Relaxed structures from a DFT study of Ca on Si's site in Si2ON2 (Cmc21)

They can include metastable forms and reference structures, such as a clean host or a free molecule. Learned potentials proposed many of the starting structures, and made any amorphous part.

A periodic cell (CaN32O16Si31, charge -2), relaxed in r2SCAN:
80
Lattice="8.8846 -5.5009 0 -8.8846 -5.5009 0 0 -5.5009 -9.712" pbc="T T T"
Si -3.064 -12.858 -9.689
Si -1.574 -10.174 -9.675
Si -2.822 -7.381 -9.707
O -4.603 -12.396 -9.548
Si 7.071 -10.042 -9.541
O 0.02 -9.923 -9.445
N 1.972 -11.759 -8.986
N 2.577 -9.03 -8.999
N 1.677 -6.411 -8.992
O -0.543 -14.919 -8.858
N -2.021 -11.679 -8.931
N 6.887 -11.641 -8.888
N -5.944 -8.882 -8.933
N -2.489 -8.903 -8.921
N 5.896 -8.91 -8.946
Si 1.516 -6.348 -7.359
Si 1.6 -11.906 -7.314
Si -1.55 -11.836 -7.281
Si -5.882 -9.123 -7.316
Si 2.813 -9.1 -7.298
Si -2.821 -9.068 -7.229
Si 5.878 -9.03 -7.227
Si -1.593 -6.261 -7.237
O 0.012 -12.21 -7.085
O -0.048 -6.557 -6.879
O -4.341 -9.461 -6.833
O 4.349 -9.371 -6.823
N 2.542 -13.126 -6.556
N -6.874 -10.36 -6.587
N 1.906 -10.371 -6.575
N 2.435 -7.591 -6.563
N -2.503 -13.033 -6.503
N -1.838 -10.299 -6.512
N 6.821 -10.28 -6.488
N -2.487 -7.545 -6.49
Si 1.63 -10.235 -4.876
Si -6.011 -7.519 -4.9
Si 2.893 -7.455 -4.925
Si 1.599 -4.748 -4.926
Si -1.572 -4.644 -4.858
Si -1.499 -10.136 -4.828
Si -2.866 -7.405 -4.825
Si 6.048 -7.361 -4.823
O 0.023 -4.404 -4.678
O 0.072 -9.831 -4.57
O -4.45 -7.161 -4.576
O 4.46 -7.059 -4.639
N 1.876 -11.823 -4.241
N 2.626 -8.985 -4.212
N -6.363 -9.031 -4.139
N -2.413 -8.89 -4.057
N 6.503 -8.851 -4.076
N 1.937 -6.255 -4.13
N -1.997 -6.128 -4.065
N -1.93 -11.615 -4.042
Si 2.992 -9.131 -2.526
Si -7.21 -6.382 -2.526
Si 1.566 -6.42 -2.453
Si 2.87 -3.669 -2.459
Si -2.861 -9.059 -2.396
Si -1.6 -6.321 -2.4
Si 7.394 -6.243 -2.364
Si -2.733 -3.502 -2.409
O 0.078 -12.03 -2.193
O -4.423 -9.47 -2.243
O 4.581 -9.203 -2.219
O -0.03 -6.703 -2.217
N 2.257 -10.469 -1.999
N -6.43 -7.694 -1.725
N 2.448 -7.68 -1.691
N 1.954 -4.915 -1.696
N -1.919 -10.252 -1.575
N -2.568 -7.531 -1.637
N 6.58 -7.547 -1.621
N -1.908 -4.802 -1.643
Ca 1.2 -9.873 -0.196
Si 2.996 -7.45 -0.032
O 4.525 -6.882 -0.018
Si 1.609 -4.748 -0.011
Si 2.734 -1.931 -0.026

A periodic cell (CaN64O32Si63, charge -2), relaxed in r2SCAN:
160
Lattice="-8.8846 0 9.712 8.8846 0 9.712 -8.8846 11.0019 0" pbc="T T T"
N -6.287 7.459 0.733
Si -1.58 4.652 2.419
Si -6.006 7.407 2.423
Si -7.321 10.139 2.392
Si -3.024 1.932 2.454
O -4.433 7.093 2.728
O -8.92 9.923 2.767
N 1.997 0.662 3.147
N -2.055 0.696 3.188
N -2.533 3.435 3.173
N -6.94 6.167 3.183
N -6.417 8.887 3.209
Si -1.593 0.841 4.83
Si 1.574 0.799 4.801
Si -6.004 3.572 4.822
Si -2.869 3.596 4.852
Si -7.309 6.301 4.86
Si -1.561 6.34 4.852
Si -6.028 9.05 4.858
Si -11.763 9.09 4.859
O -0.006 1.121 5.034
O -4.438 3.951 5.079
O -8.879 6.638 5.113
O -4.454 9.382 5.13
N -6.31 2.051 5.52
N 2.469 2.036 5.614
N -2.456 2.105 5.614
N -6.952 4.786 5.611
N -1.943 4.837 5.611
N -6.383 7.536 5.622
N -2.483 7.578 5.622
N -10.86 10.344 5.62
N -6.952 10.3 5.605
Si -5.973 1.885 7.216
Si -2.82 1.949 7.285
Si 2.838 1.889 7.28
Si -7.313 4.614 7.293
Si -1.558 4.691 7.28
Si 1.58 4.656 7.277
Si -11.747 7.423 7.294
Si -6.026 7.39 7.291
Si -2.87 7.431 7.295
Si -10.474 10.181 7.289
Si -7.33 10.153 7.271
Si -1.572 10.201 7.335
O 4.415 1.58 7.502
O -4.383 1.683 7.496
O -8.904 4.314 7.532
O 0.008 4.372 7.513
O -4.444 7.096 7.535
O -8.904 9.829 7.513
N -6.855 0.614 7.709
N 1.92 0.651 8.048
N -6.388 3.382 8.049
N 2.447 3.385 8.039
N -6.957 6.146 8.036
N 1.973 6.142 8.033
N -1.937 6.193 8.047
N -11.389 8.934 8.049
N -6.415 8.906 8.032
N -1.931 0.688 8.055
N -2.404 3.427 8.055
N -10.82 6.184 8.055
N -2.518 8.942 8.053
Si -1.601 0.846 9.736
Si 1.556 0.812 9.722
Ca -7.641 1.104 9.667
Si -5.864 3.601 9.716
Si -2.825 3.632 9.708
Si 2.796 3.581 9.713
Si 5.847 3.607 9.725
Si -10.48 6.304 9.735
Si -7.323 6.277 9.713
Si 1.582 6.314 9.702
Si -1.542 6.354 9.718
Si -14.953 9.046 9.71
Si -11.786 9.081 9.721
Si -6.05 9.053 9.705
Si -2.896 9.078 9.725
Si 7.035 0.942 9.83
O -4.338 4.197 9.778
O 4.313 4.131 9.892
O 0.022 6.735 9.922
O -13.352 9.377 9.932
O -0.017 1.157 9.983
O -8.899 6.59 9.98
O -4.479 9.37 9.951
O -9.476 1.655 10.438
N 5.827 2.042 10.447
N -6.406 7.538 10.445
N 2.507 2.049 10.473
N -2.533 2.102 10.494
N -5.928 2.182 10.542
N -10.894 4.79 10.473
N -6.91 4.79 10.462
N -1.856 4.834 10.483
N 1.797 4.771 10.45
N -11.381 7.573 10.485
N -2.491 7.574 10.476
N -15.94 10.102 10.487
N -10.864 10.335 10.483
N -6.972 10.296 10.461
N -2.031 10.341 10.49
Si -7.296 4.62 12.128
Si 1.534 4.674 12.141
Si -6.016 7.381 12.111
Si -2.868 7.432 12.148
Si -7.334 10.14 12.14
Si -1.595 10.213 12.149
Si -5.892 1.919 12.156
Si -2.852 1.929 12.189
Si 2.802 1.908 12.171
Si -1.569 4.689 12.168
Si -11.756 7.428 12.16
Si -10.457 10.174 12.15
O -8.888 4.348 12.369
O -4.439 7.066 12.358
O -8.9 9.761 12.356
O -0.018 4.349 12.483
O -4.361 1.56 12.643
O 4.333 1.588 12.603
N -6.366 8.898 12.845
N -1.861 0.7 12.905
N 1.854 0.663 12.881
N -6.384 3.411 12.935
N 2.474 3.447 12.866
N -2.507 3.459 12.915
N -6.939 6.149 12.878
N -10.814 6.183 12.892
N -1.942 6.199 12.913
N -11.395 8.947 12.916
N -2.514 8.94 12.9
Si -6.022 9.021 14.525
Si -1.544 0.835 14.598
Si 1.58 0.787 14.594
Si -6.025 3.546 14.584
Si -2.881 3.583 14.591
Si -7.3 6.292 14.55
Si -1.571 6.334 14.587
Si -11.76 9.094 14.594
O -8.869 6.648 14.807
O -4.458 9.383 14.804
O 0.017 1.167 14.874
O -4.453 3.879 14.861
N -7.037 10.192 15.204
N -2.48 2.08 15.343
N -6.951 4.789 15.322
N -1.965 4.831 15.347
N -6.344 7.505 15.292
N -2.48 7.587 15.337
N -10.844 10.34 15.358
Si -7.296 10.13 16.929
Si -2.893 1.926 17.009
Si -1.594 4.66 17.024
Si -6 7.39 16.981
O -4.424 7.06 17.223
O -8.892 9.852 17.249
N -6.401 8.869 17.72
N -1.988 0.701 17.812
N -2.569 3.445 17.774

A periodic cell (CaN64O32Si63, charge +2), relaxed in r2SCAN:
160
Lattice="-8.8846 0 9.712 8.8846 0 9.712 -8.8846 11.0019 0" pbc="T T T"
N -6.307 7.397 0.802
Si -7.221 9.967 2.237
Si -2.884 1.882 2.44
Si -1.621 4.659 2.439
Si -5.974 7.281 2.478
O -8.833 9.767 2.453
O -4.403 6.966 2.748
N 1.99 0.517 3.047
N -1.919 0.646 3.154
N -2.511 3.41 3.192
N -6.95 6.082 3.207
N -6.367 8.797 3.2
Si 1.588 0.709 4.755
Si -1.554 0.789 4.826
Si -6.028 3.554 4.845
Si -2.872 3.555 4.87
Si -7.34 6.296 4.856
Si -1.557 6.312 4.867
Si -6.007 9.004 4.854
Si -11.755 9.068 4.85
Si -2.873 9.055 4.876
O 0.031 1.086 4.994
O -4.456 3.856 5.128
O -8.906 6.626 5.133
O -4.446 9.364 5.134
N 2.487 1.971 5.547
N -6.394 2.05 5.64
N -2.453 2.046 5.603
N -6.991 4.772 5.605
N -1.951 4.805 5.605
N -6.376 7.499 5.619
N -2.491 7.541 5.613
N -6.957 10.239 5.581
N -10.831 10.303 5.614
Si 2.816 1.858 7.247
Si -2.777 1.915 7.28
Si -5.905 2.007 7.252
Si 1.578 4.627 7.273
Si -7.339 4.699 7.257
Si -1.553 4.673 7.274
Si -11.804 7.443 7.297
Si -5.999 7.395 7.284
Si -2.857 7.394 7.288
Si -10.466 10.143 7.287
Si -7.335 10.112 7.261
Si -1.597 10.183 7.308
O 4.396 1.617 7.5
O -4.374 1.662 7.543
O 0.006 4.331 7.492
O -4.433 7.062 7.548
O -8.903 9.77 7.518
O -8.916 4.332 7.625
N 1.925 0.61 8.03
N -1.906 0.659 8.043
N -2.437 3.417 8.038
N 2.435 3.351 8.029
N -6.4 3.462 8.022
N -10.874 6.182 8.042
N -6.951 6.165 8.05
N -1.923 6.165 8.047
N -6.41 8.883 8.043
N -2.473 8.896 8.042
N 6.826 0.652 8.053
N 1.944 6.119 8.068
N -11.437 8.945 8.064
N -6.682 0.76 8.275
N -6.635 0.851 9.581
Si -5.868 3.622 9.628
Si -1.551 0.787 9.72
Si 1.58 0.751 9.714
Si 7.248 0.775 9.72
Si 2.774 3.501 9.708
Si -2.756 3.562 9.71
Si 5.864 3.559 9.717
Si 1.564 6.245 9.744
Si -10.526 6.325 9.715
Si -7.323 6.306 9.717
Si -1.545 6.324 9.721
Si -6.04 9.026 9.716
Si -2.894 9.03 9.708
Si -11.827 9.087 9.741
Ca -8.938 3.283 9.812
O -4.346 3.923 9.941
O 4.328 3.937 9.939
O -4.471 9.32 9.939
O 0.017 1.088 9.979
O -9.005 1.18 9.961
O -8.917 6.485 9.966
O 0.018 6.688 9.974
Si -14.99 9.027 9.97
O -13.396 9.43 10.06
N -6.246 1.949 10.246
N -6.932 4.721 10.436
N 2.508 1.984 10.48
N -2.451 2.052 10.461
N 6.313 2.078 10.469
N 1.829 4.709 10.476
N -10.889 4.777 10.454
N -1.876 4.805 10.478
N -6.425 7.519 10.504
N -2.508 7.532 10.473
N -11.419 7.56 10.481
N -10.86 10.302 10.483
N -6.948 10.255 10.496
N -2.031 10.289 10.467
Si -6.002 1.782 12.076
Si -2.84 1.897 12.126
Si -2.866 7.409 12.148
Si -1.536 10.134 12.096
Si 2.866 1.849 12.161
O -8.892 4.255 12.162
Si -7.281 4.626 12.151
Si 1.527 4.587 12.161
Si -1.576 4.652 12.163
Si -11.753 7.401 12.168
Si -6.025 7.403 12.182
Si -7.332 10.123 12.172
Si -10.476 10.151 12.152
O -4.425 1.543 12.265
O 4.438 1.548 12.433
O -4.448 7.107 12.401
O -8.908 9.81 12.394
O -0.03 4.282 12.477
N -6.413 3.308 12.819
N -1.939 0.663 12.912
N -2.526 3.409 12.886
N 2.484 3.363 12.902
N -6.925 6.115 12.919
N -10.765 6.173 12.888
N -1.958 6.159 12.91
N -11.407 8.914 12.908
N -2.458 8.909 12.903
N 1.951 0.613 12.951
N -6.443 8.882 12.975
Si -6.03 3.486 14.531
Si -1.568 0.803 14.585
Si 1.573 0.782 14.62
Si -2.885 3.543 14.557
Si -7.289 6.293 14.613
Si -1.598 6.321 14.581
Si -6.025 9.063 14.648
O -4.466 3.845 14.76
O -8.866 6.609 14.828
O -4.446 9.389 14.812
O 0.006 1.122 14.857
N -2.499 2.05 15.331
N -6.931 4.75 15.302
N -1.972 4.797 15.331
N -2.528 7.556 15.34
N -10.812 10.289 15.335
N -6.413 7.561 15.413
N -6.886 10.34 15.491
Si -2.916 1.896 16.992
Si -1.641 4.678 16.995
Si -6.064 7.425 17.105
Si -7.296 10.177 17.166
O -4.481 7.141 17.307
O -8.883 10.061 17.342
N -2.501 3.407 17.786
N -6.483 8.917 17.959

A periodic cell (CaN64O32Si63, charge +4), relaxed in r2SCAN:
160
Lattice="-8.8846 0 9.712 8.8846 0 9.712 -8.8846 11.0019 0" pbc="T T T"
N -6.525 7.835 0.791
Si -2.83 1.94 2.418
O -8.798 9.908 2.364
Si -10.46 10.223 2.416
Si -1.569 4.697 2.45
Si -6.047 7.564 2.464
Si -7.228 10.371 2.511
O -4.483 7.195 2.588
N -1.895 0.703 3.2
N -2.481 3.441 3.201
N -6.96 6.301 3.194
N -6.38 9.077 3.227
N 1.899 0.828 3.309
Si -5.995 3.713 4.817
Si -1.561 0.855 4.88
Si -2.852 3.586 4.869
Si -7.306 6.432 4.876
Si -1.638 6.354 4.862
Si -11.655 9.081 4.872
Si -6.015 9.189 4.915
Si 1.551 0.955 4.99
O -8.874 6.711 5.128
O -4.441 9.488 5.118
O -0.021 1.25 5.193
O -4.429 3.909 5.192
N -2.526 2.068 5.628
N -6.387 2.173 5.593
N -1.936 4.832 5.621
N -6.912 4.911 5.621
N -2.561 7.594 5.615
N -6.39 7.667 5.638
N -10.766 10.335 5.623
N 2.478 2.222 5.674
N -6.926 10.432 5.67
Si -5.737 2.276 7.111
Si -1.674 10.189 7.219
Si -2.79 1.922 7.308
Si 2.877 2.019 7.339
Si -1.566 4.698 7.289
Si -7.338 4.752 7.279
Si 1.586 4.754 7.333
Si -11.676 7.431 7.28
Si -2.902 7.433 7.288
Si -6.024 7.488 7.312
Si -10.399 10.189 7.296
Si -7.287 10.258 7.339
O -8.865 4.346 7.548
O 0.016 4.425 7.549
O -4.416 1.561 7.571
O 4.433 1.652 7.554
O -4.463 7.128 7.574
O -8.842 9.892 7.578
N -2.493 3.445 8.049
N -1.957 6.204 8.04
N -11.303 8.929 8.032
N -1.911 0.683 8.066
N 1.941 0.777 8.073
N -6.379 3.466 8.067
N 2.532 3.542 8.08
N -10.812 6.173 8.05
N -6.932 6.218 8.065
N 1.95 6.277 8.097
N -2.499 8.938 8.072
N -6.386 8.99 8.069
Si -1.531 0.846 9.741
Si 7.364 0.821 9.668
Si 1.574 0.923 9.742
Si -11.71 3.578 9.72
Si -5.999 3.604 9.746
Si -2.837 3.571 9.731
Si 2.915 3.671 9.748
Si -10.433 6.313 9.723
Si -7.308 6.349 9.736
Si -1.611 6.34 9.71
Si -11.61 9.075 9.705
Si -6.079 9.128 9.743
Si -2.982 9.091 9.728
Si -14.743 9.223 9.692
Ca 0.107 9.346 9.734
O -8.838 0.651 9.764
Si 1.575 6.432 9.758
N -6.38 0.845 9.897
O -0.023 6.815 9.929
O -13.195 9.435 9.885
O 0.009 1.262 9.994
O -4.433 3.844 9.992
O 4.493 3.937 9.999
O -8.869 6.658 9.982
O -4.513 9.441 10.011
N -2.511 2.059 10.478
N 6.466 2.07 10.465
N 2.505 2.166 10.489
N -10.778 4.81 10.482
N -6.931 4.813 10.512
N -1.913 4.829 10.467
N 2.001 4.958 10.498
N -11.352 7.564 10.463
N -6.4 7.599 10.493
N -2.514 7.592 10.472
N -10.728 10.32 10.478
N -2.024 10.302 10.471
N -6.975 10.395 10.486
N -15.42 10.673 10.549
N -6.31 1.959 10.562
Si 2.911 1.999 12.142
Si -11.767 7.447 12.122
Si -5.986 7.496 12.149
Si -2.847 1.942 12.157
Si -1.547 4.686 12.152
Si -7.31 4.769 12.205
Si 1.593 4.772 12.158
Si -2.839 7.442 12.163
Si -10.422 10.186 12.165
Si -7.316 10.267 12.155
Si -5.986 2.007 12.337
O -4.434 1.62 12.433
O 4.474 1.627 12.382
O 0.035 4.391 12.379
O -4.42 7.168 12.426
O -8.869 4.438 12.464
O -8.855 9.877 12.484
N -1.922 0.704 12.891
N 1.946 0.783 12.909
N -2.489 3.456 12.896
N 2.559 3.538 12.881
N -6.35 3.55 12.95
N -10.886 6.197 12.908
N -1.915 6.198 12.895
N -2.394 8.942 12.916
N -11.389 8.951 12.88
N -6.322 9.031 12.874
N -6.933 6.301 12.962
Si -11.782 9.099 14.54
Si -5.908 9.251 14.488
Si -1.588 0.865 14.564
Si 1.542 0.934 14.565
Si -2.854 3.612 14.573
Si -5.985 3.722 14.639
Si -1.54 6.33 14.571
Si -7.399 6.458 14.609
O -4.41 4.003 14.848
O -8.958 6.746 14.848
O -4.363 9.389 14.83
O -0.015 1.196 14.864
N -2.531 2.087 15.31
N -1.89 4.822 15.322
N -2.461 7.569 15.323
N -10.836 10.332 15.273
N -6.88 10.442 15.289
N -6.883 5.009 15.385
N -6.671 7.906 15.512
Si -7.453 9.421 16.487
Si -2.883 1.943 16.986
Si -1.558 4.668 16.999
Si -5.955 7.454 17.091
O -8.933 9.66 17.072
O -4.405 7.156 17.172
N -1.978 0.668 17.706
N -2.477 3.434 17.754
N -6.429 9.008 17.802

A periodic cell (CaN64O32Si63, charge -2), relaxed in r2SCAN:
160
Lattice="-8.8846 0 9.712 8.8846 0 9.712 -8.8846 11.0019 0" pbc="T T T"
N -6.297 7.461 0.737
O -0.581 1.561 0.811
Si -1.581 4.648 2.423
Si -6.011 7.405 2.424
Si -7.327 10.142 2.385
Si -3.017 1.927 2.459
O -4.437 7.091 2.728
O -8.924 9.913 2.759
N -2.064 0.685 3.199
N 1.996 0.654 3.154
N -2.53 3.43 3.178
N -6.941 6.161 3.184
N -6.422 8.886 3.207
Si -1.592 0.834 4.835
Si 1.575 0.791 4.805
Si -6.003 3.565 4.822
Si -2.867 3.591 4.857
Si -7.309 6.294 4.861
Si -1.561 6.335 4.855
Si -6.03 9.045 4.855
Si -11.765 9.084 4.863
Si -2.875 9.09 4.888
O -0.005 1.111 5.039
O -4.437 3.942 5.081
O -8.879 6.632 5.119
O -4.455 9.378 5.131
N -6.308 2.042 5.519
N 2.472 2.027 5.619
N -2.447 2.103 5.619
N -6.952 4.777 5.612
N -1.945 4.835 5.616
N -6.381 7.528 5.62
N -2.482 7.574 5.626
N -10.863 10.339 5.626
N -6.954 10.291 5.609
Si -5.96 1.879 7.212
Si 2.843 1.879 7.283
Si -2.806 1.95 7.289
Si -7.315 4.606 7.294
Si 1.586 4.648 7.279
Si -1.552 4.69 7.284
Si -11.747 7.418 7.298
Si -6.027 7.383 7.291
Si -2.869 7.428 7.298
Si -7.334 10.145 7.273
Si -10.477 10.175 7.293
Si -1.567 10.198 7.345
O 4.422 1.568 7.51
O -4.371 1.715 7.498
O -8.906 4.307 7.535
O 0.014 4.373 7.51
O -4.444 7.098 7.539
O -8.907 9.825 7.518
N -6.799 0.586 7.71
N 1.922 0.643 8.05
N 2.452 3.376 8.042
N -6.953 6.136 8.036
N 1.979 6.131 8.037
N -1.938 6.188 8.05
N -6.426 8.895 8.033
N -1.932 0.681 8.06
N -6.402 3.367 8.053
N -2.385 3.422 8.064
N -10.82 6.18 8.059
N -11.391 8.929 8.054
N -2.514 8.938 8.058
Ca -7.657 1.121 9.627
Si -1.602 0.839 9.741
Si 1.556 0.805 9.723
Si -5.866 3.59 9.717
Si -2.82 3.624 9.712
Si 2.795 3.574 9.716
Si 5.847 3.605 9.73
Si -10.48 6.301 9.738
Si -7.322 6.268 9.714
Si -1.545 6.347 9.721
Si 1.58 6.309 9.704
Si -14.958 9.048 9.711
Si -6.06 9.042 9.705
Si -11.789 9.075 9.726
Si -2.906 9.065 9.728
O -4.337 4.18 9.771
Si 7.038 0.919 9.851
O 4.312 4.123 9.903
O 0.02 6.729 9.921
O -13.355 9.366 9.934
O -4.489 9.353 9.942
O -0.017 1.15 9.985
O -8.898 6.582 9.979
N 5.847 2.044 10.45
N -6.411 7.529 10.449
N 2.507 2.041 10.474
N -2.531 2.095 10.5
N -5.944 2.172 10.543
N -10.893 4.787 10.477
N -6.909 4.782 10.463
N -1.855 4.828 10.489
N 1.795 4.765 10.452
N -11.379 7.569 10.49
N -2.498 7.562 10.479
N -15.936 10.119 10.481
N -10.867 10.33 10.489
N -6.975 10.289 10.463
N -2.058 10.325 10.5
Si -7.296 4.612 12.13
Si 1.534 4.669 12.143
Si -6.017 7.372 12.113
Si -7.334 10.133 12.142
Si -5.9 1.909 12.156
Si -2.854 1.922 12.193
Si 2.804 1.902 12.171
Si -1.569 4.682 12.174
Si -11.758 7.423 12.165
Si -2.87 7.425 12.152
Si -10.458 10.168 12.155
Si -1.599 10.206 12.151
O -8.888 4.344 12.369
O -4.44 7.057 12.361
O -8.9 9.755 12.361
O -0.018 4.342 12.488
O -4.365 1.553 12.638
O 4.336 1.585 12.595
N -6.366 8.889 12.846
N -1.862 0.694 12.912
N 1.856 0.656 12.882
N -6.384 3.403 12.937
N 2.475 3.441 12.867
N -2.506 3.451 12.921
N -6.939 6.14 12.88
N -10.816 6.178 12.896
N -1.943 6.192 12.918
N -11.396 8.943 12.922
N -2.515 8.931 12.906
Si -6.023 9.012 14.526
Si -1.542 0.83 14.605
Si 1.581 0.778 14.594
Si -6.023 3.535 14.586
Si -2.879 3.575 14.597
Si -7.298 6.282 14.552
Si -1.571 6.33 14.591
O -8.868 6.638 14.81
O -4.461 9.377 14.81
O 0.019 1.162 14.88
O -4.452 3.867 14.866
N -7.046 10.18 15.2
N -6.947 4.78 15.324
N -6.342 7.496 15.293
N -2.48 7.583 15.342
N -2.475 2.075 15.353
N -1.966 4.827 15.351
N -10.842 10.335 15.369
Si -7.286 10.118 16.929
Si -2.888 1.92 17.02
Si -1.596 4.657 17.027
Si -5.998 7.379 16.983
O -4.422 7.05 17.224
O -8.883 9.868 17.265
N -6.404 8.854 17.722
N -1.971 0.703 17.826
N -2.572 3.444 17.778

A periodic cell (CaN32O16Si31, charge +4), relaxed in r2SCAN:
80
Lattice="8.8846 -5.5009 0 -8.8846 -5.5009 0 0 -5.5009 -9.712" pbc="T T T"
Si -2.853 -12.926 -9.684
Si -1.592 -10.178 -9.708
O 4.444 -12.559 -9.625
O -4.436 -12.522 -9.588
Si 1.524 -10.113 -9.589
Si 7.234 -10.145 -9.617
O -0.147 -15.135 -9.486
O -0.017 -9.767 -9.54
N -6.809 -11.597 -9.107
N -2.496 -8.924 -8.964
N -1.907 -11.691 -8.94
N 6.886 -11.674 -8.93
N 1.957 -11.63 -8.874
N 2.497 -8.904 -8.871
N 6.202 -8.945 -8.923
Si -1.545 -11.855 -7.259
Si -2.767 -9.074 -7.289
Si -1.576 -6.307 -7.288
Si 1.587 -6.286 -7.322
Si 1.579 -11.833 -7.21
O -4.391 -9.463 -7.162
Si 2.868 -9.073 -7.189
Si 5.97 -9.071 -7.234
O 0.031 -6.623 -7.193
O 0.029 -12.207 -7
O 4.412 -9.413 -6.89
Si -5.882 -9.095 -6.893
N -2.521 -13.051 -6.507
N 2.557 -13.053 -6.452
N -6.951 -10.299 -6.527
N -1.863 -10.311 -6.515
N 6.946 -10.309 -6.523
N -2.47 -7.572 -6.514
N 2.494 -7.524 -6.511
N 1.92 -10.319 -6.443
Si -1.601 -4.66 -4.858
Si -1.538 -10.186 -4.832
Si 1.593 -10.191 -4.768
Si -2.83 -7.432 -4.846
Si 2.892 -7.427 -4.826
Si 6.02 -7.41 -4.833
Si 1.508 -4.682 -4.835
Si -5.971 -7.418 -4.744
O -0.025 -4.335 -4.566
O -4.405 -7.16 -4.53
O 4.442 -7.085 -4.54
O 0.031 -9.848 -4.411
N -1.907 -11.689 -4.08
N -6.376 -8.993 -4.082
N -2.453 -8.935 -4.083
N 6.376 -8.928 -4.094
N -1.943 -6.174 -4.099
N 1.929 -6.185 -4.1
N 2.005 -11.686 -3.982
N 2.504 -8.947 -3.975
Si 1.537 -6.384 -2.48
Si -2.873 -9.087 -2.431
Si -1.63 -6.297 -2.437
Si 7.327 -6.293 -2.406
Si 2.925 -3.716 -2.424
Si -2.777 -3.55 -2.422
Si 3.022 -9.101 -2.328
Si -7.261 -6.458 -2.343
O -4.412 -9.457 -2.164
O -0.02 -6.659 -2.193
O 0.052 -11.888 -2.087
O -4.337 -3.85 -2.055
Ca 0.111 -8.98 -1.802
N 6.493 -7.567 -1.661
N -1.922 -4.821 -1.667
N -1.958 -10.297 -1.649
N -6.474 -7.783 -1.643
N 2.381 -7.655 -1.633
N -2.413 -7.61 -1.648
N 2.212 -5.082 -1.477
N -6.645 -5.019 -1.397
Si 2.992 -6.666 -0.377
N -6.735 -4.95 -0.045
Si 2.946 -2.026 -0.046
Si -2.823 -1.916 -0.014

A periodic cell (CaN32O16Si31, charge +4), relaxed in HSE06:
80
Lattice="8.8846 -5.5009 0 -8.8846 -5.5009 0 0 -5.5009 -9.712" pbc="T T T"
O 0.047 -15.928 -9.705
Si 2.791 -12.909 -9.698
Si 1.568 -10.099 -9.678
Ca 0.121 -7.184 -9.7
O -4.287 -12.633 -9.544
N -6.412 -10.165 -9.545
O -0.014 -9.682 -9.543
O 4.347 -12.703 -9.429
N -2.371 -14.475 -8.996
N 6.846 -11.751 -8.988
N -1.816 -11.72 -8.984
N -2.519 -8.968 -8.982
N 1.903 -11.641 -8.945
N -6.512 -11.32 -8.886
N -6.372 -9.056 -8.889
N 2.368 -8.702 -8.942
Si 6.029 -9.083 -7.353
O 0.081 -6.558 -7.357
Si -1.539 -11.856 -7.288
Si 1.558 -11.726 -7.251
Si -2.828 -9.094 -7.293
Si 2.863 -8.94 -7.282
Si -1.595 -6.304 -7.326
O 4.422 -9.328 -7.174
Si 1.642 -6.092 -7.233
Si -5.969 -9.004 -7.144
O 0.033 -12.147 -6.96
O -4.422 -9.376 -7.014
N -2.509 -13.086 -6.57
N -1.922 -10.34 -6.568
N 2.573 -12.948 -6.55
N 6.912 -10.333 -6.547
N 1.927 -10.189 -6.538
N -2.399 -7.595 -6.546
N 2.515 -7.394 -6.547
N -6.971 -10.142 -6.385
Si -1.576 -10.196 -4.897
Si 1.532 -10.048 -4.868
Si -2.782 -7.448 -4.883
Si 5.979 -7.442 -4.912
Si -5.907 -7.223 -4.915
Si 2.857 -7.22 -4.893
Si -1.647 -4.67 -4.874
Si 1.451 -4.493 -4.744
O -0.022 -9.841 -4.584
O -4.363 -7.117 -4.617
O 4.423 -7.065 -4.553
O -0.105 -4.233 -4.551
N -1.961 -11.718 -4.18
N -2.49 -8.961 -4.151
N 2.016 -11.533 -4.125
N 6.28 -8.958 -4.126
N 2.437 -8.76 -4.143
N -1.893 -6.196 -4.13
N 1.99 -5.979 -4.052
N -6.694 -8.566 -3.897
Si -7.459 -7.065 -2.932
Si 3.101 -8.72 -2.631
Si -2.816 -9.099 -2.485
Si 7.202 -6.369 -2.523
Si -1.549 -6.344 -2.461
Si 1.556 -6.23 -2.41
Si -2.867 -3.629 -2.449
O -0.066 -1.39 -2.367
O -4.423 -9.348 -2.278
Si 2.923 -3.536 -2.327
O 4.398 -9.468 -2.173
O 0.027 -6.582 -2.164
N -1.996 -10.396 -1.743
N -2.4 -7.621 -1.717
N 6.34 -7.614 -1.678
N 2.469 -7.537 -1.664
N -1.968 -4.854 -1.688
N -6.447 -7.5 -1.613
N 1.989 -4.766 -1.614
Si 7.38 -4.742 -0.081
Si -2.699 -7.479 -0.043
Si -5.839 -7.298 -0.024
Si -1.588 -4.703 -0.022
Si -2.974 -1.972 -0.007
